Relaxed structures: Cr3Si

In Cr3Si, one Cr atom in 24 was replaced by Ge or As. All runs used one cell of 32 atoms, in which the atoms and the lattice relaxed.

Ge substituting for Cr in Cr3Si (Pm-3n), 1 in 24, relaxed in r2SCAN:
{"group": "I-4m2", "cell": {"a": 8.996, "c": 8.987}, "sites": [["Cr", "2a", 0, 0, 0], ["Cr", "2b", 0, 0, 0.5], ["Cr", "2c", 0, 0.5, 0.25], ["Cr", "4e", 0, 0, 0.2515], ["Cr", "4f", 0, 0.5, 0.0055], ["Cr", "16j", 0.1253, 0.2505, 0.1257], ["Cr", "16j", 0.1263, 0.2494, 0.625], ["Ge", "2d", 0, 0.5, 0.75], ["Si", "8i", 0, 0.2453, 0.8781], ["Si", "8i", 0, 0.25, 0.3752]]}

Ge substituting for Cr in Cr3Si (Pm-3n), 1 in 24, relaxed in PBEsol:
{"group": "I-4m2", "cell": {"a": 8.969, "c": 8.958}, "sites": [["Cr", "2a", 0, 0, 0], ["Cr", "2b", 0, 0, 0.5], ["Cr", "2c", 0, 0.5, 0.25], ["Cr", "4e", 0, 0, 0.2516], ["Cr", "4f", 0, 0.5, 0.0055], ["Cr", "16j", 0.1252, 0.2505, 0.1257], ["Cr", "16j", 0.1262, 0.2491, 0.6248], ["Ge", "2d", 0, 0.5, 0.75], ["Si", "8i", 0, 0.2453, 0.8782], ["Si", "8i", 0, 0.2502, 0.3753]]}

Ge substituting for Cr in Cr3Si (Pm-3n), 1 in 24, relaxed in HSE06:
{"group": "I-4m2", "cell": {"a": 8.935, "c": 8.926}, "sites": [["Cr", "2a", 0, 0, 0], ["Cr", "2b", 0, 0, 0.5], ["Cr", "2c", 0, 0.5, 0.25], ["Cr", "4e", 0, 0, 0.2518], ["Cr", "4f", 0, 0.5, 0.0064], ["Cr", "16j", 0.1255, 0.2509, 0.126], ["Cr", "16j", 0.1267, 0.2501, 0.6251], ["Ge", "2d", 0, 0.5, 0.75], ["Si", "8i", 0, 0.2442, 0.8787], ["Si", "8i", 0, 0.2493, 0.3752]]}

As substituting for Cr in Cr3Si (Pm-3n), 1 in 24, relaxed in r2SCAN:
{"group": "I-4m2", "cell": {"a": 9.019, "c": 8.96}, "sites": [["As", "2d", 0, 0.5, 0.75], ["Cr", "2a", 0, 0, 0], ["Cr", "2b", 0, 0, 0.5], ["Cr", "2c", 0, 0.5, 0.25], ["Cr", "4e", 0, 0, 0.2521], ["Cr", "4f", 0, 0.5, 0.0012], ["Cr", "16j", 0.1254, 0.2505, 0.1259], ["Cr", "16j", 0.1267, 0.2471, 0.6248], ["Si", "8i", 0, 0.2434, 0.8785], ["Si", "8i", 0, 0.2515, 0.3759]]}

As substituting for Cr in Cr3Si (Pm-3n), 1 in 24, relaxed in PBEsol:
{"group": "I-4m2", "cell": {"a": 8.99, "c": 8.933}, "sites": [["As", "2d", 0, 0.5, 0.75], ["Cr", "2a", 0, 0, 0], ["Cr", "2b", 0, 0, 0.5], ["Cr", "2c", 0, 0.5, 0.25], ["Cr", "4e", 0, 0, 0.2522], ["Cr", "4f", 0, 0.5, 0.0014], ["Cr", "16j", 0.1252, 0.2504, 0.1258], ["Cr", "16j", 0.1264, 0.247, 0.6247], ["Si", "8i", 0, 0.2436, 0.8785], ["Si", "8i", 0, 0.2515, 0.3759]]}

As substituting for Cr in Cr3Si (Pm-3n), 1 in 24, relaxed in HSE06:
{"group": "I-4m2", "cell": {"a": 8.96, "c": 8.894}, "sites": [["As", "2d", 0, 0.5, 0.75], ["Cr", "2a", 0, 0, 0], ["Cr", "2b", 0, 0, 0.5], ["Cr", "2c", 0, 0.5, 0.25], ["Cr", "4e", 0, 0, 0.2525], ["Cr", "4f", 0, 0.5, 0.0015], ["Cr", "16j", 0.1259, 0.2503, 0.1262], ["Cr", "16j", 0.1272, 0.2469, 0.6248], ["Si", "8i", 0, 0.2432, 0.8792], ["Si", "8i", 0, 0.2523, 0.3763]]}
